Relaxed structures: BiInAs2

Superlattices of BiInAs2 and BiInP2 were built with (0001) interfaces. Each has n planes of As and then n of P, and n was varied. Indices refer to the conventional cell of the ordered crystal (R3m). Each stands free: its atoms and lattice relaxed, so the two kinds of layer share one in-plane lattice. The two pure crystals are given unstrained, in the same structure.

BiInAs2 (R3m), relaxed in PBEsol (VASP):
{"group": "R3m", "cell": {"a": 3.983, "c": 21.396}, "sites": [["As", "3a", 0, 0, 0.2259], ["As", "3a", 0, 0, 0.4064], ["Bi", "3a", 0, 0, 0.9855], ["In", "3a", 0, 0, 0.8164]]}

BiInAsP (R3m), 2 + 2 superlattice, unstable to distortion according to a learned potential, relaxed in PBEsol (VASP):
{"group": "R3m", "cell": {"a": 3.912, "c": 42.254}, "sites": [["As", "3a", 0, 0, 0.612], ["As", "3a", 0, 0, 0.704], ["Bi", "3a", 0, 0, 0.4932], ["Bi", "3a", 0, 0, 0.9928], ["In", "3a", 0, 0, 0.4114], ["In", "3a", 0, 0, 0.9052], ["P", "3a", 0, 0, 0.1133], ["P", "3a", 0, 0, 0.2023]]}

BiInAsP (R3m), 4 + 4 superlattice, unstable to distortion according to a learned potential, relaxed in PBEsol (VASP):
{"group": "R3m", "cell": {"a": 3.913, "c": 84.594}, "sites": [["As", "3a", 0, 0, 0.6491], ["As", "3a", 0, 0, 0.695], ["As", "3a", 0, 0, 0.8971], ["As", "3a", 0, 0, 0.9433], ["Bi", "3a", 0, 0, 0.0052], ["Bi", "3a", 0, 0, 0.2521], ["Bi", "3a", 0, 0, 0.5018], ["Bi", "3a", 0, 0, 0.7549], ["In", "3a", 0, 0, 0.049], ["In", "3a", 0, 0, 0.296], ["In", "3a", 0, 0, 0.5427], ["In", "3a", 0, 0, 0.7958], ["P", "3a", 0, 0, 0.1478], ["P", "3a", 0, 0, 0.1923], ["P", "3a", 0, 0, 0.3997], ["P", "3a", 0, 0, 0.4439]]}

BiInP2 (R3m), unstable to distortion according to a learned potential, relaxed in PBEsol (VASP):
{"group": "R3m", "cell": {"a": 3.859, "c": 20.658}, "sites": [["Bi", "3a", 0, 0, 0.9856], ["In", "3a", 0, 0, 0.816], ["P", "3a", 0, 0, 0.2256], ["P", "3a", 0, 0, 0.4071]]}
